Relaxed structures: Ti2VSi2Ge

Films of Ti2VSi2Ge were cut with (010) or (100) faces. Each has the bulk's composition, and bare surfaces. Indices refer to the conventional cell of the ordered crystal (Cmmm). The in-plane lattice was held at the bulk's, and all atoms relaxed.

Ti2VSi2Ge (Cmmm), relaxed in r2SCAN+rVV10:
{"group": "Cmmm", "cell": {"a": 3.543, "b": 4.297, "c": 11.189}, "sites": [["Ge", "2a", 0, 0, 0], ["Si", "4k", 0, 0, 0.3436], ["Ti", "4l", 0, 0.5, 0.1771], ["V", "2c", 0, 0.5, 0.5]]}

The (010) surface of Ti2VSi2Ge (Cmmm), 12.8 Å film, relaxed in r2SCAN+rVV10:
36
Lattice="11.1889 0 0 0 3.5424 0 0 0 23.7046" pbc="T T F"
Ge 0 1.771 6.279
Ti 2.011 0 6.39
Ti 9.178 0 6.39
V 5.594 0 6.716
Si 3.835 1.771 6.671
Si 7.354 1.771 6.671
Ge 0 0 8.471
Ti 1.905 1.771 8.534
Ti 9.284 1.771 8.534
V 5.594 1.771 8.603
Si 3.792 0 8.718
Si 7.397 0 8.718
Ti 1.956 0 10.746
V 5.594 0 10.739
Ti 9.233 0 10.746
Ge 0 1.771 10.761
Si 3.835 1.771 10.824
Si 7.354 1.771 10.824
Ge 0 0 12.944
Si 3.835 0 12.881
Si 7.354 0 12.881
Ti 1.956 1.771 12.959
V 5.594 1.771 12.966
Ti 9.233 1.771 12.959
Si 3.792 1.771 14.987
Si 7.397 1.771 14.987
V 5.594 0 15.102
Ti 1.905 0 15.171
Ti 9.284 0 15.171
Ge 0 1.771 15.234
Si 3.835 0 17.033
Si 7.354 0 17.033
V 5.594 1.771 16.989
Ti 2.011 1.771 17.315
Ti 9.178 1.771 17.315
Ge 0 0 17.425

The (100) surface of Ti2VSi2Ge (Cmmm), 10.6 Å film, relaxed in r2SCAN+rVV10:
36
Lattice="11.1889 0 0 0 4.2974 0 0 0 21.8079" pbc="T T F"
Ge 0 2.149 6.084
Ti 2.493 0 6.365
Ti 8.696 0 6.365
Si 4.107 2.149 6.462
Si 7.082 2.149 6.462
V 5.594 0 6.844
Ge 0 0 7.747
Ti 1.952 2.149 8.144
Ti 9.237 2.149 8.144
Si 3.798 0 8.433
Si 7.391 0 8.433
V 5.594 2.149 8.54
Ge 0 2.149 9.926
Ti 1.79 0 9.953
Ti 9.398 0 9.953
V 5.594 0 10.105
Si 3.684 2.149 10.068
Si 7.505 2.149 10.068
Si 3.684 0 11.74
Si 7.505 0 11.74
V 5.594 2.149 11.703
Ge 0 0 11.882
Ti 1.79 2.149 11.855
Ti 9.398 2.149 11.855
V 5.594 0 13.268
Si 3.798 2.149 13.374
Si 7.391 2.149 13.374
Ti 1.952 0 13.664
Ti 9.237 0 13.664
Ge 0 2.149 14.06
V 5.594 2.149 14.964
Si 4.107 0 15.346
Si 7.082 0 15.346
Ti 2.493 2.149 15.443
Ti 8.696 2.149 15.443
Ge 0 0 15.724
